Crystal record: K2CaMnV2O8 (P-3m1)

This crystal was built from K2BaMnV2O8 (P-3m1) by replacing Ba by Ca.

How was it computed?
HSE06: hybrid DFT (VASP), gave the structure
r2SCAN: meta-GGA DFT (VASP), relaxed for itself
PET-OMat-S: machine-learned potential, relaxed for itself

Computing times, on virtual CPUs of a shared Intel Xeon server
Method | k-points | One run
HSE06 (VASP) | 3×3×2 | not given
r2SCAN (VASP) | 5×5×4 | not given
PET-OMat-S | n/a | under 1 s on 1 CPU
PBEsol+DMFT (w2dynamics) | 8×8×6 | 16 min on 8 CPUs
One run is the wall time to compute the 14-atom cell from scratch, at fixed geometry with those k-points, plus any analysis of its bands, orbitals and charges, which differs between methods. Semilocal runs correct the energies, forces and stresses of HSE06 (VASP) for a coarse k-mesh, and a single run's time leaves them out. DMFT's k-points and times are for primitive cells, which can have fewer atoms, and one run covers its bands and all the iterations of its loop.

A machine-learned potential finds that this structure, once disturbed, distorts and gains at least 44 meV per atom. The formation energy's elemental references include antiferromagnetic fcc Mn. The HSE06 k-mesh is coarse, which can put its gap about 0.05 eV off. The spins were started parallel, and another order may lie lower.

Where are the atoms?
The crystal is trigonal (P-3m1). Its primitive cell in extended XYZ format, in Å:
14
Lattice="5.6523 0 0 -2.8262 4.8951 0 0 0 7.0953" pbc="T T T"
O 0 3.263 0.135
O 2.826 1.632 6.96
O -1.408 4.076 5.012
O 4.234 0.819 2.083
O 0 1.637 5.012
O 2.826 3.258 2.083
O 1.408 4.076 5.012
O 1.418 0.819 2.083
K 0 3.263 2.55
K 2.826 1.632 4.545
V 0 3.263 5.592
V 2.826 1.632 1.503
Mn 0 0 3.548
Ca 0 0 0

What is known of its stability?
At 0 K, PET-OMat-S finds it unstable, with imaginary vibration at the zone centre (down to 54i cm⁻¹).

What does the calculation predict?
Property | HSE06 | r2SCAN | PET-OMat-S
Band gap (eV) | 4.36 | 2.32 | n/a
Formation energy (eV/atom) | −2.476 | −2.608 | n/a
Spin moment per atom (μB) | 0.36 | 0.36 | n/a
Volume per atom (Å³) | 14.02 | 13.81 | 14.59
Bulk modulus (GPa) | n/a | n/a | 64

Dynamical mean-field theory (PBEsol+DMFT in w2dynamics; U = 6.8 eV and J = 0.76 eV on Mn d; a static U of 8 eV on O p) describes the paramagnet at 600 K. Such results depend on U and J, and a gap is typically 0.6 eV off. The paramagnet is an insulator, whose states are 55% Mn d just below the gap and 0% just above. It has a gap of about 3.1 eV and unscreened d moments of up to 4.8 μB.